Relaxed structures: PbSi4C4Sn

Biaxial strain was applied to PbSi4C4Sn in the (0001) plane. Positive strain is tensile. Indices refer to the conventional cell of the ordered crystal (P3m1). The atoms and the rest of the lattice relaxed, so that the only stress is the imposed one.

PbSi4C4Sn (P3m1), unstable to distortion according to a learned potential, relaxed in rev-vdW-DF2 (VASP):
{"group": "P3m1", "cell": {"a": 3.199, "c": 16.84}, "sites": [["C", "1b", "1/3", "2/3", 0.2133], ["C", "1b", "1/3", "2/3", 0.9162], ["C", "1c", "2/3", "1/3", 0.0651], ["C", "1c", "2/3", "1/3", 0.402], ["Pb", "1a", 0, 0, 0.7126], ["Si", "1a", 0, 0, 0.8795], ["Si", "1b", "1/3", "2/3", 0.0283], ["Si", "1c", "2/3", "1/3", 0.1778], ["Si", "1c", "2/3", "1/3", 0.5106], ["Sn", "1b", "1/3", "2/3", 0.3448]]}

PbSi4C4Sn (P3m1), +0.8% biaxial strain in the (0001) plane, relaxed in rev-vdW-DF2 (VASP):
{"group": "P3m1", "cell": {"a": 3.225, "c": 16.822}, "sites": [["C", "1b", "1/3", "2/3", 0.2132], ["C", "1b", "1/3", "2/3", 0.9162], ["C", "1c", "2/3", "1/3", 0.0651], ["C", "1c", "2/3", "1/3", 0.4014], ["Pb", "1a", 0, 0, 0.7128], ["Si", "1a", 0, 0, 0.8797], ["Si", "1b", "1/3", "2/3", 0.0285], ["Si", "1c", "2/3", "1/3", 0.1779], ["Si", "1c", "2/3", "1/3", 0.5103], ["Sn", "1b", "1/3", "2/3", 0.345]]}

PbSi4C4Sn (P3m1), +1.6% biaxial strain in the (0001) plane, relaxed in rev-vdW-DF2 (VASP):
{"group": "P3m1", "cell": {"a": 3.251, "c": 16.804}, "sites": [["C", "1b", "1/3", "2/3", 0.2132], ["C", "1b", "1/3", "2/3", 0.9162], ["C", "1c", "2/3", "1/3", 0.0651], ["C", "1c", "2/3", "1/3", 0.4009], ["Pb", "1a", 0, 0, 0.7128], ["Si", "1a", 0, 0, 0.8799], ["Si", "1b", "1/3", "2/3", 0.0287], ["Si", "1c", "2/3", "1/3", 0.178], ["Si", "1c", "2/3", "1/3", 0.51], ["Sn", "1b", "1/3", "2/3", 0.3452]]}

PbSi4C4Sn (P3m1), +2.4% biaxial strain in the (0001) plane, relaxed in rev-vdW-DF2 (VASP):
{"group": "P3m1", "cell": {"a": 3.276, "c": 16.784}, "sites": [["C", "1b", "1/3", "2/3", 0.2132], ["C", "1b", "1/3", "2/3", 0.9162], ["C", "1c", "2/3", "1/3", 0.0651], ["C", "1c", "2/3", "1/3", 0.4004], ["Pb", "1a", 0, 0, 0.7129], ["Si", "1a", 0, 0, 0.8801], ["Si", "1b", "1/3", "2/3", 0.0288], ["Si", "1c", "2/3", "1/3", 0.1782], ["Si", "1c", "2/3", "1/3", 0.5098], ["Sn", "1b", "1/3", "2/3", 0.3454]]}

PbSi4C4Sn (P3m1), +2.4% biaxial strain in the (0001) plane, other dimensions held, relaxed in rev-vdW-DF2 (VASP):
{"group": "P3m1", "cell": {"a": 3.276, "c": 16.841}, "sites": [["C", "1b", "1/3", "2/3", 0.2129], ["C", "1b", "1/3", "2/3", 0.9168], ["C", "1c", "2/3", "1/3", 0.0652], ["C", "1c", "2/3", "1/3", 0.3997], ["Pb", "1a", 0, 0, 0.7138], ["Si", "1a", 0, 0, 0.8807], ["Si", "1b", "1/3", "2/3", 0.0291], ["Si", "1c", "2/3", "1/3", 0.178], ["Si", "1c", "2/3", "1/3", 0.5088], ["Sn", "1b", "1/3", "2/3", 0.3449]]}
